Relaxed structures: NpAl2

The amount of Sr in NpAl2 was varied, by putting it in place of one Np atom in cells of 24 and 12 atoms. In each cell the atoms and the lattice relaxed.

NpAl2 (Fd-3m), spin-polarized, relaxed in HSE06 (our DFT code):
{"group": "Fd-3m", "origin": 2, "cell": {"a": 7.946}, "sites": [["Al", "16d", 0, 0, 0.5], ["Np", "8a", 0.125, 0.125, 0.125]]}

Sr substituting for Np in NpAl2 (Fd-3m), 12.5% Sr, spin-polarized, relaxed in PBEsol (our DFT code):
{"group": "P-43m", "cell": {"a": 7.724}, "sites": [["Al", "4e", 0.1245, 0.1245, 0.8755], ["Al", "12i", 0.1205, 0.3732, 0.6268], ["Np", "3d", 0, 0, 0.5], ["Np", "4e", 0.243, 0.243, 0.243], ["Sr", "1b", 0.5, 0.5, 0.5]]}

Sr substituting for Np in NpAl2 (Fd-3m), 12.5% Sr, spin-polarized, relaxed in r2SCAN (VASP):
{"group": "P-43m", "cell": {"a": 7.882}, "sites": [["Al", "4e", 0.1249, 0.1249, 0.8751], ["Al", "12i", 0.1206, 0.3729, 0.6271], ["Np", "3d", 0, 0, 0.5], ["Np", "4e", 0.248, 0.248, 0.248], ["Sr", "1b", 0.5, 0.5, 0.5]]}

Sr substituting for Np in NpAl2 (Fd-3m), 12.5% Sr, spin-polarized, relaxed in HSE06 (our DFT code):
{"group": "P-43m", "cell": {"a": 7.927}, "sites": [["Al", "4e", 0.1248, 0.1248, 0.8752], ["Al", "12i", 0.1208, 0.3729, 0.6271], ["Np", "3d", 0, 0, 0.5], ["Np", "4e", 0.2486, 0.2486, 0.2486], ["Sr", "1b", 0.5, 0.5, 0.5]]}

Sr substituting for Np in NpAl2 (Fd-3m), 25% Sr, spin-polarized, relaxed in PBEsol (our DFT code):
{"group": "P-4m2", "cell": {"a": 5.494, "c": 7.831}, "sites": [["Al", "4j", 0, 0.2443, 0.1287], ["Al", "4k", 0.2485, 0.5, 0.3785], ["Np", "1d", 0, 0, 0.5], ["Np", "2g", 0, 0.5, 0.732], ["Sr", "1b", 0.5, 0.5, 0]]}

Sr substituting for Np in NpAl2 (Fd-3m), 25% Sr, spin-polarized, relaxed in r2SCAN (VASP):
{"group": "P-4m2", "cell": {"a": 5.612, "c": 7.979}, "sites": [["Al", "4j", 0, 0.2437, 0.1311], ["Al", "4k", 0.2472, 0.5, 0.3806], ["Np", "1d", 0, 0, 0.5], ["Np", "2g", 0, 0.5, 0.7457], ["Sr", "1b", 0.5, 0.5, 0]]}

Sr substituting for Np in NpAl2 (Fd-3m), 25% Sr, spin-polarized, relaxed in HSE06 (our DFT code):
{"group": "P-4m2", "cell": {"a": 5.651, "c": 8.035}, "sites": [["Al", "4j", 0, 0.2443, 0.1306], ["Al", "4k", 0.2472, 0.5, 0.3802], ["Np", "1d", 0, 0, 0.5], ["Np", "2g", 0, 0.5, 0.7468], ["Sr", "1b", 0.5, 0.5, 0]]}
